Relaxed structures: BaSrNb2O6

Biaxial strain was applied to BaSrNb2O6 in the (001) plane. Positive strain is tensile. The atoms and the rest of the lattice relaxed, so that the only stress is the imposed one.

BaSrNb2O6 (Fm-3m), -0.75% biaxial strain in the (001) plane, relaxed in PBE (GPAW):
{"group": "I4/mmm", "cell": {"a": 5.739, "c": 8.211}, "sites": [["Ba", "2b", 0, 0, 0.5], ["Nb", "4d", 0, 0.5, 0.25], ["O", "4c", 0, 0.5, 0], ["O", "8f", 0.25, 0.25, 0.25], ["Sr", "2a", 0, 0, 0]]}

BaSrNb2O6 (Fm-3m), -1.5% biaxial strain in the (001) plane, relaxed in PBE (GPAW):
{"group": "I4/mmm", "cell": {"a": 5.695, "c": 8.246}, "sites": [["Ba", "2b", 0, 0, 0.5], ["Nb", "4d", 0, 0.5, 0.25], ["O", "4c", 0, 0.5, 0], ["O", "8f", 0.25, 0.25, 0.25], ["Sr", "2a", 0, 0, 0]]}

BaSrNb2O6 (Fm-3m), -2.25% biaxial strain in the (001) plane, relaxed in PBE (GPAW):
{"group": "I4/mmm", "cell": {"a": 5.652, "c": 8.284}, "sites": [["Ba", "2b", 0, 0, 0.5], ["Nb", "4d", 0, 0.5, 0.25], ["O", "4c", 0, 0.5, 0], ["O", "8f", 0.25, 0.25, 0.25], ["Sr", "2a", 0, 0, 0]]}

BaSrNb2O6 (Fm-3m), -2.25% biaxial strain in the (001) plane, other dimensions held, relaxed in PBE (GPAW):
{"group": "I4/mmm", "cell": {"a": 5.652, "c": 8.177}, "sites": [["Ba", "2b", 0, 0, 0.5], ["Nb", "4d", 0, 0.5, 0.25], ["O", "4c", 0, 0.5, 0], ["O", "8f", 0.25, 0.25, 0.25], ["Sr", "2a", 0, 0, 0]]}
